Computed properties of Li2In2SiGe3O12 (P1)

This crystal was modelled from LiAlGe2O6 (C2/c; itself made from LiAlSi2O6 by substitution) by replacing 25% of the Ge by Si in an ordered pattern, then replacing Al by In.

The geometry is from PBE (VASP, 520 eV cutoff). Single-point runs followed with the hybrid PBE0 (VASP). Values from the machine-learned potential MACE-MPA-0 follow a separate relaxation.

Computing times, on virtual CPUs of a shared server
Method | k-points | One run
PBE (VASP) | 3×3×4 | 4.3 min on 2 CPUs
revTPSS (VASP) | 3×3×4 | 3.7 min on 8 CPUs
PBE0 (VASP) | 2×2×2 | 4.4 min on 8 CPUs
MACE-MPA-0 | n/a | 1 s on 1 CPU
One run is the wall time to compute the 20-atom cell from scratch, at fixed geometry with those k-points, plus any analysis of its bands, orbitals and charges, which differs between methods.

An atom moved by 1.0 Å as the cell relaxed, so its bonds may not be those that it was built with.

The crystal is triclinic (P1). Its primitive cell in extended XYZ format, in Å:
20
Lattice="1.7543 -4.7105 4.7589 1.759 4.6404 4.7137 -5.5785 0.0253 0.0506" pbc="T T T"
Li -2.385 -2.529 4.843
Li 0.402 2.426 4.691
O -3.226 0.765 1.228
O -1.599 0.702 8.424
O 1.177 -0.81 8.396
O -0.449 -0.784 1.105
O -3.543 2.266 3.552
O -1.192 2.328 5.923
O 1.585 -2.377 5.913
O -0.81 -2.358 3.633
O -1.751 0.316 3.413
O -3.282 0.442 6.107
O -0.485 -0.447 6.04
O 1.147 -0.254 3.376
In -2.422 3.625 4.757
In 0.361 -3.708 4.797
Si -3.249 0.808 2.898
Ge -1.616 0.798 6.634
Ge 1.161 -0.839 6.602
Ge -0.476 -0.816 2.9

Property | Method and value
Band gap (eV) | PBE gives 2.67, PBE0 gives 5.14
Formation energy (eV/atom) | PBE gives −1.908, MACE-MPA-0 gives −2.063
Volume per atom (Å³) | PBE gives 12.39, MACE-MPA-0 gives 12.42
Bulk modulus (GPa) | MACE-MPA-0 gives 90

In PBE the gap is indirect; the valence edge is mainly O p; the conduction edge is mainly O s and In s.

At 0 K, MACE-MPA-0 finds no imaginary vibration at the zone centre.